Relaxed structures: LiMg2Pt

One point defect at a time was put into LiMg2Pt: Li vacancy; Mg vacancy; Pt vacancy. The perfect cell has 32 atoms. Its lattice was held, and the atoms relaxed.

LiMg2Pt (Fm-3m), relaxed in r2SCAN (VASP):
{"group": "Fm-3m", "cell": {"a": 6.369}, "sites": [["Li", "4a", 0, 0, 0], ["Mg", "8c", 0.25, 0.25, 0.25], ["Pt", "4b", 0, 0, 0.5]]}

A neutral Li vacancy in LiMg2Pt (Fm-3m), 32-atom cell, relaxed in r2SCAN (VASP):
{"group": "Fm-3m", "cell": {"a": 12.738}, "sites": [["Li", "4b", 0, 0, 0.5], ["Li", "24d", 0, 0.25, 0.25], ["Mg", "32f", 0.1204, 0.1204, 0.1204], ["Mg", "32f", 0.1264, 0.1264, 0.3736], ["Pt", "8c", 0.25, 0.25, 0.25], ["Pt", "24e", 0, 0, 0.2543]]}

A neutral Li vacancy in LiMg2Pt (Fm-3m), 32-atom cell, relaxed in PBEsol (VASP):
{"group": "Fm-3m", "cell": {"a": 12.731}, "sites": [["Li", "4b", 0, 0, 0.5], ["Li", "24d", 0, 0.25, 0.25], ["Mg", "32f", 0.1203, 0.1203, 0.1203], ["Mg", "32f", 0.1264, 0.1264, 0.3736], ["Pt", "8c", 0.25, 0.25, 0.25], ["Pt", "24e", 0, 0, 0.2544]]}

A neutral Mg vacancy in LiMg2Pt (Fm-3m), 32-atom cell, relaxed in r2SCAN (VASP):
{"group": "F-43m", "cell": {"a": 12.738}, "sites": [["Li", "16e", 0.082, 0.082, 0.918], ["Li", "16e", 0.1276, 0.1276, 0.3724], ["Mg", "4b", 0, 0, 0.5], ["Mg", "4c", 0.25, 0.25, 0.25], ["Mg", "4d", 0.25, 0.25, 0.75], ["Mg", "24f", 0, 0, 0.2552], ["Mg", "24g", 0.0087, 0.25, 0.75], ["Pt", "16e", 0.1224, 0.1224, 0.6224], ["Pt", "16e", 0.1277, 0.1277, 0.1277]]}

A neutral Mg vacancy in LiMg2Pt (Fm-3m), 32-atom cell, relaxed in PBEsol (VASP):
{"group": "F-43m", "cell": {"a": 12.731}, "sites": [["Li", "16e", 0.0829, 0.0829, 0.0829], ["Li", "16e", 0.1275, 0.1275, 0.6275], ["Mg", "4b", 0, 0, 0.5], ["Mg", "4c", 0.25, 0.25, 0.25], ["Mg", "4d", 0.25, 0.25, 0.75], ["Mg", "24f", 0, 0, 0.2549], ["Mg", "24g", 0.0086, 0.25, 0.25], ["Pt", "16e", 0.1224, 0.1224, 0.3776], ["Pt", "16e", 0.1277, 0.1277, 0.8723]]}

A neutral Pt vacancy in LiMg2Pt (Fm-3m), 32-atom cell, relaxed in r2SCAN (VASP):
{"group": "Fm-3m", "cell": {"a": 12.738}, "sites": [["Li", "8c", 0.25, 0.25, 0.25], ["Li", "24e", 0, 0, 0.242], ["Mg", "32f", 0.1253, 0.1253, 0.1253], ["Mg", "32f", 0.1272, 0.1272, 0.3728], ["Pt", "4a", 0, 0, 0], ["Pt", "24d", 0, 0.25, 0.25]]}

A neutral Pt vacancy in LiMg2Pt (Fm-3m), 32-atom cell, relaxed in PBEsol (VASP):
{"group": "Fm-3m", "cell": {"a": 12.731}, "sites": [["Li", "8c", 0.25, 0.25, 0.25], ["Li", "24e", 0, 0, 0.2579], ["Mg", "32f", 0.1253, 0.1253, 0.3747], ["Mg", "32f", 0.127, 0.127, 0.127], ["Pt", "4b", 0, 0, 0.5], ["Pt", "24d", 0, 0.25, 0.25]]}
